Relaxed structures: TiWPt2Al4

Biaxial strain was applied to TiWPt2Al4 in the (001) plane. Positive strain is tensile. Indices refer to the conventional cell of the ordered crystal (Pmm2). On the tetragonal axes of the simpler crystal in which Al and Pt aren't told apart, (001) is of the type {001}. The atoms and the rest of the lattice relaxed, so that the only stress is the imposed one.

TiWPt2Al4 (Pmm2), relaxed in PBEsol (VASP):
{"group": "Pmm2", "cell": {"a": 3.857, "b": 4.004, "c": 7.781}, "sites": [["Al", "1b", 0, 0.5, 0.2612], ["Al", "1c", 0.5, 0, 0.2613], ["Al", "1c", 0.5, 0, 0.7401], ["Al", "1d", 0.5, 0.5, 0.9834], ["Pt", "1b", 0, 0.5, 0.7533], ["Pt", "1d", 0.5, 0.5, 0.4877], ["Ti", "1a", 0, 0, 0.0147], ["W", "1a", 0, 0, 0.4981]]}

TiWPt2Al4 (Pmm2), -1% biaxial strain in the (001) plane, relaxed in r2SCAN (VASP):
{"group": "Pmm2", "cell": {"a": 3.825, "b": 3.976, "c": 7.882}, "sites": [["Al", "1b", 0, 0.5, 0.2602], ["Al", "1c", 0.5, 0, 0.2608], ["Al", "1c", 0.5, 0, 0.7402], ["Al", "1d", 0.5, 0.5, 0.9844], ["Pt", "1b", 0, 0.5, 0.7562], ["Pt", "1d", 0.5, 0.5, 0.4853], ["Ti", "1a", 0, 0, 0.0156], ["W", "1a", 0, 0, 0.4972]]}

TiWPt2Al4 (Pmm2), -1% biaxial strain in the (001) plane, relaxed in PBEsol (VASP):
{"group": "Pmm2", "cell": {"a": 3.818, "b": 3.963, "c": 7.851}, "sites": [["Al", "1b", 0, 0.5, 0.2602], ["Al", "1c", 0.5, 0, 0.2606], ["Al", "1c", 0.5, 0, 0.7412], ["Al", "1d", 0.5, 0.5, 0.9841], ["Pt", "1b", 0, 0.5, 0.7537], ["Pt", "1d", 0.5, 0.5, 0.4866], ["Ti", "1a", 0, 0, 0.0157], ["W", "1a", 0, 0, 0.498]]}

TiWPt2Al4 (Pmm2), -2% biaxial strain in the (001) plane, relaxed in r2SCAN (VASP):
{"group": "Pmm2", "cell": {"a": 3.786, "b": 3.936, "c": 7.951}, "sites": [["Al", "1b", 0, 0.5, 0.2592], ["Al", "1c", 0.5, 0, 0.2601], ["Al", "1c", 0.5, 0, 0.7414], ["Al", "1d", 0.5, 0.5, 0.9851], ["Pt", "1b", 0, 0.5, 0.7566], ["Pt", "1d", 0.5, 0.5, 0.4839], ["Ti", "1a", 0, 0, 0.0165], ["W", "1a", 0, 0, 0.4973]]}

TiWPt2Al4 (Pmm2), -2% biaxial strain in the (001) plane, relaxed in PBEsol (VASP):
{"group": "Pmm2", "cell": {"a": 3.78, "b": 3.923, "c": 7.922}, "sites": [["Al", "1b", 0, 0.5, 0.2591], ["Al", "1c", 0.5, 0, 0.2598], ["Al", "1c", 0.5, 0, 0.7424], ["Al", "1d", 0.5, 0.5, 0.9847], ["Pt", "1b", 0, 0.5, 0.7541], ["Pt", "1d", 0.5, 0.5, 0.4853], ["Ti", "1a", 0, 0, 0.0166], ["W", "1a", 0, 0, 0.498]]}

TiWPt2Al4 (Pmm2), -3% biaxial strain in the (001) plane, relaxed in r2SCAN (VASP):
{"group": "Pmm2", "cell": {"a": 3.747, "b": 3.896, "c": 8.02}, "sites": [["Al", "1b", 0, 0.5, 0.2581], ["Al", "1c", 0.5, 0, 0.2594], ["Al", "1c", 0.5, 0, 0.7427], ["Al", "1d", 0.5, 0.5, 0.9857], ["Pt", "1b", 0, 0.5, 0.757], ["Pt", "1d", 0.5, 0.5, 0.4822], ["Ti", "1a", 0, 0, 0.0172], ["W", "1a", 0, 0, 0.4976]]}

TiWPt2Al4 (Pmm2), -3% biaxial strain in the (001) plane, relaxed in PBEsol (VASP):
{"group": "Pmm2", "cell": {"a": 3.741, "b": 3.883, "c": 7.994}, "sites": [["Al", "1b", 0, 0.5, 0.2581], ["Al", "1c", 0.5, 0, 0.2591], ["Al", "1c", 0.5, 0, 0.7437], ["Al", "1d", 0.5, 0.5, 0.9853], ["Pt", "1b", 0, 0.5, 0.7545], ["Pt", "1d", 0.5, 0.5, 0.4837], ["Ti", "1a", 0, 0, 0.0173], ["W", "1a", 0, 0, 0.4983]]}

TiWPt2Al4 (Pmm2), -3% biaxial strain in the (001) plane, other dimensions held, relaxed in r2SCAN (VASP):
{"group": "Pmm2", "cell": {"a": 3.747, "b": 3.896, "c": 7.812}, "sites": [["Al", "1b", 0, 0.5, 0.2572], ["Al", "1c", 0.5, 0, 0.2577], ["Al", "1c", 0.5, 0, 0.7429], ["Al", "1d", 0.5, 0.5, 0.9874], ["Pt", "1b", 0, 0.5, 0.7572], ["Pt", "1d", 0.5, 0.5, 0.4852], ["Ti", "1a", 0, 0, 0.0163], ["W", "1a", 0, 0, 0.4961]]}

TiWPt2Al4 (Pmm2), -3% biaxial strain in the (001) plane, other dimensions held, relaxed in PBEsol (VASP):
{"group": "Pmm2", "cell": {"a": 3.741, "b": 3.883, "c": 7.781}, "sites": [["Al", "1b", 0, 0.5, 0.2571], ["Al", "1c", 0.5, 0, 0.2573], ["Al", "1c", 0.5, 0, 0.7438], ["Al", "1d", 0.5, 0.5, 0.987], ["Pt", "1b", 0, 0.5, 0.7553], ["Pt", "1d", 0.5, 0.5, 0.4864], ["Ti", "1a", 0, 0, 0.0164], ["W", "1a", 0, 0, 0.4967]]}
